Relaxed structures: Ba2Ir2BGe2

Films of Ba2Ir2BGe2 with (010) faces were cut to different thicknesses. Each has the bulk's composition, and bare surfaces. Indices refer to the conventional cell of the ordered crystal (C2/m). The in-plane lattice was held at the bulk's, and all atoms relaxed.

Ba2Ir2BGe2 (C2/m), relaxed in PBEsol:
{"group": "C2/m", "cell": {"a": 11.753, "b": 4.301, "c": 7.765, "beta": 126.24}, "sites": [["B", "2a", 0, 0, 0], ["Ba", "4i", 0.0603, 0.5, 0.3192], ["Ge", "4i", 0.199, 0, 0.7617], ["Ir", "4i", 0.188, 0, 0.0683]]}

The (010) surface of Ba2Ir2BGe2 (C2/m), 4.3 Å film, relaxed in r2SCAN:
14
Lattice="9.7089 -0.0597 0 -0.7379 7.8289 0 0 0 15.1479" pbc="T T F"
Ge 2.894 0.667 6.247
Ge 6.077 7.103 6.247
B 4.485 3.885 6.527
Ba 8.829 1.95 6.566
Ba 0.142 5.819 6.566
Ir 2.813 2.987 6.869
Ir 6.158 4.782 6.869
Ir 1.672 0.897 8.279
Ir 7.299 6.872 8.279
B 0 0 8.621
Ba 5.365 1.875 8.581
Ba 3.606 5.894 8.581
Ge 1.592 3.218 8.901
Ge 7.379 4.551 8.901

The (010) surface of Ba2Ir2BGe2 (C2/m), 4.3 Å film, relaxed in PBEsol:
14
Lattice="9.5144 0.0048 0 -0.6717 7.7355 0 0 0 15.1479" pbc="T T F"
Ge 3.029 0.648 6.307
Ge 5.814 7.092 6.307
Ba 8.646 1.949 6.542
B 4.421 3.87 6.518
Ba 0.197 5.791 6.542
Ir 2.754 2.974 6.876
Ir 6.088 4.766 6.876
Ir 1.667 0.896 8.272
Ir 7.176 6.845 8.272
B 0 0 8.63
Ba 5.29 1.926 8.606
Ba 3.553 5.814 8.606
Ge 1.393 3.222 8.841
Ge 7.45 4.518 8.841

The (010) surface of Ba2Ir2BGe2 (C2/m), 6.4 Å film, relaxed in r2SCAN:
21
Lattice="9.7089 -0.0597 0 -0.7379 7.8289 0 0 0 17.2959" pbc="T T F"
Ba 8.744 1.862 6.355
Ba 0.227 5.907 6.355
Ge 2.682 0.848 6.502
B 4.485 3.885 6.541
Ge 6.289 6.922 6.502
Ir 2.732 3.144 6.992
Ir 6.239 4.625 6.992
B 0 0 8.648
Ir 1.555 1.126 8.648
Ba 5.275 1.81 8.648
Ge 1.025 3.646 8.648
Ge 7.946 4.124 8.648
Ba 3.696 5.959 8.648
Ir 7.416 6.643 8.648
Ir 2.732 3.144 10.304
Ir 6.239 4.625 10.304
Ge 2.682 0.848 10.794
B 4.485 3.885 10.755
Ge 6.289 6.922 10.794
Ba 8.744 1.862 10.941
Ba 0.227 5.907 10.941

The (010) surface of Ba2Ir2BGe2 (C2/m), 6.4 Å film, relaxed in PBEsol:
21
Lattice="9.5144 0.0048 0 -0.6717 7.7355 0 0 0 17.2959" pbc="T T F"
Ba 8.587 1.899 6.367
Ba 0.255 5.841 6.367
Ge 2.682 0.819 6.499
B 4.421 3.87 6.532
Ge 6.16 6.921 6.499
Ir 2.681 3.119 6.998
Ir 6.162 4.621 6.998
B 0 0 8.648
Ir 1.563 1.113 8.648
Ba 5.203 1.845 8.648
Ge 0.975 3.607 8.648
Ge 7.868 4.133 8.648
Ba 3.64 5.895 8.648
Ir 7.28 6.628 8.648
Ir 2.681 3.119 10.298
Ir 6.162 4.621 10.298
Ge 2.682 0.819 10.797
B 4.421 3.87 10.764
Ge 6.16 6.921 10.797
Ba 8.587 1.899 10.929
Ba 0.255 5.841 10.929

The (010) surface of Ba2Ir2BGe2 (C2/m), 8.6 Å film, relaxed in r2SCAN:
28
Lattice="9.7089 -0.0597 0 -0.7379 7.8289 0 0 0 19.4438" pbc="T T F"
B 4.485 3.885 6.267
Ge 2.701 0.728 6.371
Ge 6.27 7.041 6.371
Ba 8.798 1.941 6.488
Ba 0.173 5.829 6.488
Ir 2.77 3.07 6.748
Ir 6.201 4.699 6.748
Ba 5.238 1.868 8.482
Ba 3.733 5.901 8.482
B 0 0 8.628
Ir 1.671 0.973 8.558
Ir 7.3 6.796 8.558
Ge 1.574 3.445 8.811
Ge 7.397 4.324 8.811
Ge 2.911 0.439 10.633
Ge 6.06 7.33 10.633
B 4.485 3.885 10.816
Ir 2.814 2.911 10.886
Ir 6.157 4.858 10.886
Ba 8.957 1.957 10.962
Ba 0.014 5.812 10.962
Ir 1.716 0.815 12.696
Ir 7.255 6.955 12.696
Ba 5.396 1.884 12.956
Ba 3.575 5.885 12.956
Ge 1.785 3.156 13.073
Ge 7.186 4.613 13.073
B 0 0 13.177

The (010) surface of Ba2Ir2BGe2 (C2/m), 8.6 Å film, relaxed in PBEsol:
28
Lattice="9.5144 0.0048 0 -0.6717 7.7355 0 0 0 19.4438" pbc="T T F"
B 4.421 3.87 6.257
Ge 2.703 0.71 6.403
Ge 6.14 7.031 6.403
Ba 8.644 1.977 6.519
Ba 0.198 5.763 6.519
Ir 2.714 3.058 6.777
Ir 6.128 4.682 6.777
Ba 5.164 1.91 8.474
Ba 3.679 5.83 8.474
B 0 0 8.65
Ir 1.67 0.983 8.585
Ir 7.173 6.757 8.585
Ge 1.475 3.444 8.824
Ge 7.368 4.297 8.824
Ge 2.946 0.427 10.62
Ge 5.896 7.314 10.62
B 4.421 3.87 10.794
Ir 2.752 2.887 10.859
Ir 6.091 4.853 10.859
Ba 8.772 1.965 10.97
Ba 0.071 5.775 10.97
Ir 1.707 0.812 12.667
Ir 7.136 6.928 12.667
Ba 5.291 1.898 12.925
Ba 3.551 5.843 12.925
Ge 1.718 3.161 13.04
Ge 7.124 4.58 13.04
B 0 0 13.187

The (010) surface of Ba2Ir2BGe2 (C2/m), 10.7 Å film, relaxed in r2SCAN:
35
Lattice="9.7089 -0.0597 0 -0.7379 7.8289 0 0 0 21.5918" pbc="T T F"
B 4.485 3.885 6.293
Ba 8.79 1.943 6.447
Ba 0.181 5.826 6.447
Ge 2.735 0.676 6.452
Ge 6.236 7.094 6.452
Ir 2.78 3.036 6.724
Ir 6.191 4.734 6.724
B 0 0 8.608
Ir 1.648 1.004 8.597
Ba 5.219 1.855 8.571
Ba 3.752 5.915 8.571
Ir 7.323 6.765 8.597
Ge 1.552 3.489 8.723
Ge 7.419 4.281 8.723
Ge 2.788 0.529 10.796
Ba 8.877 1.958 10.796
Ir 2.756 2.977 10.796
B 4.485 3.885 10.796
Ir 6.215 4.792 10.796
Ba 0.094 5.811 10.796
Ge 6.183 7.241 10.796
Ge 1.552 3.489 12.869
Ge 7.419 4.281 12.869
B 0 0 12.984
Ir 1.648 1.004 12.994
Ba 5.219 1.855 13.021
Ba 3.752 5.915 13.021
Ir 7.323 6.765 12.994
Ir 2.78 3.036 14.868
Ir 6.191 4.734 14.868
Ge 2.735 0.676 15.14
Ba 8.79 1.943 15.145
Ba 0.181 5.826 15.145
Ge 6.236 7.094 15.14
B 4.485 3.885 15.299

The (010) surface of Ba2Ir2BGe2 (C2/m), 10.7 Å film, relaxed in PBEsol:
35
Lattice="9.5144 0.0048 0 -0.6717 7.7355 0 0 0 21.5918" pbc="T T F"
B 4.421 3.87 6.31
Ge 2.732 0.658 6.474
Ba 8.633 1.983 6.473
Ba 0.21 5.757 6.473
Ge 6.11 7.083 6.474
Ir 2.721 3.019 6.755
Ir 6.122 4.721 6.755
B 0 0 8.613
Ir 1.647 1.009 8.618
Ba 5.145 1.892 8.586
Ba 3.698 5.848 8.586
Ir 7.195 6.731 8.618
Ge 1.468 3.48 8.745
Ge 7.375 4.26 8.745
Ge 2.79 0.509 10.796
Ba 8.708 1.968 10.796
Ir 2.694 2.953 10.796
B 4.421 3.87 10.796
Ir 6.148 4.787 10.796
Ba 0.135 5.773 10.796
Ge 6.052 7.231 10.796
Ge 1.468 3.48 12.847
Ge 7.375 4.26 12.847
B 0 0 12.979
Ir 1.647 1.009 12.973
Ba 5.145 1.892 13.006
Ba 3.698 5.848 13.006
Ir 7.195 6.731 12.973
Ir 2.721 3.019 14.837
Ir 6.122 4.721 14.837
Ge 2.732 0.658 15.117
Ba 8.633 1.983 15.118
Ba 0.21 5.757 15.118
Ge 6.11 7.083 15.117
B 4.421 3.87 15.282
